Relaxed structures: InGaZnO4

A uniaxial stress strained InGaZnO4 along [11-20]. Positive strain is tensile. Indices refer to the conventional cell of the ordered crystal (R3m). The atoms and the rest of the lattice relaxed, so that the only stress is the imposed one.

InGaZnO4 (R3m), -2% uniaxial strain along [11-20], relaxed in PBEsol (VASP):
{"group": "Cm", "cell": {"a": 5.795, "b": 3.251, "c": 8.867, "beta": 102.79}, "sites": [["Ga", "2a", 0.2866, 0.5, 0.3613], ["In", "2a", 0.0033, 0, 0.0092], ["O", "2a", 0.1168, 0, 0.3628], ["O", "2a", 0.2141, 0.5, 0.1343], ["O", "2a", 0.293, 0, 0.885], ["O", "2a", 0.3675, 0.5, 0.5902], ["Zn", "2a", 0.2188, 0, 0.6572]]}

InGaZnO4 (R3m), -3% uniaxial strain along [11-20], relaxed in PBEsol (VASP):
{"group": "Cm", "cell": {"a": 5.819, "b": 3.218, "c": 8.894, "beta": 102.9}, "sites": [["Ga", "2a", 0.2865, 0.5, 0.3614], ["In", "2a", 0.0033, 0, 0.0093], ["O", "2a", 0.1148, 0, 0.3626], ["O", "2a", 0.2155, 0.5, 0.1346], ["O", "2a", 0.2918, 0, 0.8847], ["O", "2a", 0.3693, 0.5, 0.5898], ["Zn", "2a", 0.2187, 0, 0.6576]]}

InGaZnO4 (R3m), -3% uniaxial strain along [11-20], other dimensions held, relaxed in PBEsol (VASP):
{"group": "Cm", "cell": {"a": 5.746, "b": 3.218, "c": 8.811, "beta": 102.56}, "sites": [["Ga", "2a", 0.2867, 0.5, 0.3615], ["In", "2a", 0.0038, 0, 0.0091], ["O", "2a", 0.1163, 0, 0.3626], ["O", "2a", 0.2149, 0.5, 0.1346], ["O", "2a", 0.2933, 0, 0.8844], ["O", "2a", 0.3672, 0.5, 0.5903], ["Zn", "2a", 0.2178, 0, 0.6576]]}
